Relaxed structures: Cd3ZnS3Te

In Cd3ZnS3Te, a fraction x of the Cd atoms was replaced by Mg. Every composition used one cell of 8 atoms with 3 of these sites, and the atoms and the lattice relaxed.

Cd3ZnS3Te (Pm), relaxed in LDA (SIESTA):
{"group": "Pm", "cell": {"a": 6.687, "b": 4.127, "c": 7.062, "beta": 90.69}, "sites": [["Cd", "1a", 0.9895, 0, 0.1586], ["Cd", "1b", 0.0335, 0.5, 0.6668], ["Cd", "1b", 0.4858, 0.5, 0.3124], ["S", "1a", 0.1456, 0, 0.8382], ["S", "1a", 0.6156, 0, 0.1593], ["S", "1b", 0.1135, 0.5, 0.3226], ["Te", "1b", 0.621, 0.5, 0.6823], ["Zn", "1a", 0.4874, 0, 0.8599]]}

MgCd2ZnS3Te (Pm), relaxed in LDA (SIESTA):
{"group": "Pm", "cell": {"a": 6.623, "b": 4.134, "c": 7.035, "beta": 90.98}, "sites": [["Cd", "1a", 0.9877, 0, 0.156], ["Cd", "1b", 0.486, 0.5, 0.3173], ["Mg", "1b", 0.0462, 0.5, 0.6646], ["S", "1a", 0.1391, 0, 0.8317], ["S", "1a", 0.6107, 0, 0.161], ["S", "1b", 0.1092, 0.5, 0.3239], ["Te", "1b", 0.6284, 0.5, 0.6869], ["Zn", "1a", 0.4847, 0, 0.8586]]}
